Relaxed structures: PtPdSe4

Films of PtPdSe4 with (001) faces were cut to different thicknesses. Each has the bulk's composition, and bare surfaces. Indices refer to the conventional cell of the ordered crystal (P21/c). The in-plane lattice was held at the bulk's, and all atoms relaxed.

PtPdSe4 (P21/c), relaxed in PBEsol (VASP):
{"group": "P2_1/c", "cell": {"a": 7.809, "b": 5.73, "c": 5.862, "beta": 90.79}, "sites": [["Pd", "2d", 0.5, 0, 0.5], ["Pt", "2a", 0, 0, 0], ["Se", "4e", 0.095, 0.1138, 0.3806], ["Se", "4e", 0.4066, 0.6124, 0.3785]]}

The (001) surface of PtPdSe4 (P21/c), 5.9 Å film, relaxed in PBEsol (VASP):
12
Lattice="5.7309 0 0 0 7.803 0 0 0 17.399" pbc="T T F"
Se 3.64 5.057 6.378
Se 0.789 6.793 6.388
Pd 5.727 4.786 7.5
Pt 2.854 7.047 7.528
Se 4.943 0.356 7.707
Se 2.106 3.705 7.702
Se 4.971 4.272 9.697
Se 2.077 7.621 9.692
Pt 5.719 0.93 9.871
Pd 2.862 3.191 9.899
Se 3.655 1.184 11.011
Se 0.775 2.921 11.021

The (001) surface of PtPdSe4 (P21/c), 8.9 Å film, relaxed in PBEsol (VASP):
18
Lattice="5.7309 0 0 0 7.803 0 0 0 20.359" pbc="T T F"
Se 3.701 4.948 6.302
Se 0.849 6.817 6.324
Pd 0.109 4.673 7.293
Pt 2.956 7.009 7.378
Se 5.064 0.27 7.832
Se 2.246 3.68 7.826
Se 5.072 4.791 9.586
Se 2.194 7.086 9.646
Pt 0 0.116 10.179
Pd 2.865 4.018 10.179
Se 3.537 0.949 10.712
Se 0.659 3.245 10.773
Se 3.484 4.355 12.533
Se 0.666 7.765 12.527
Pt 2.775 1.026 12.981
Pd 5.622 3.362 13.066
Se 4.882 1.219 14.034
Se 2.03 3.087 14.057

The (001) surface of PtPdSe4 (P21/c), 11.8 Å film, relaxed in PBEsol (VASP):
24
Lattice="5.7309 0 0 0 7.803 0 0 0 23.319" pbc="T T F"
Se 3.66 4.864 6.32
Se 0.799 6.703 6.351
Pd 0.081 4.541 7.277
Pt 2.915 6.935 7.381
Se 5.011 0.227 7.824
Se 2.209 3.522 7.8
Se 5.027 4.593 9.536
Se 2.14 7.091 9.619
Pd 2.815 3.903 10.148
Pt 5.653 0.021 10.159
Se 3.467 0.867 10.871
Se 0.608 3.25 10.986
Se 3.474 4.844 12.333
Se 0.602 7.226 12.448
Pt 2.788 0.269 13.16
Pd 5.68 4.19 13.171
Se 5.005 1.002 13.7
Se 2.162 3.501 13.783
Se 2.145 0.063 15.495
Se 5.074 4.571 15.519
Pt 0.05 1.159 15.938
Pd 2.946 3.552 16.042
Se 3.665 1.391 16.968
Se 0.794 3.23 16.999
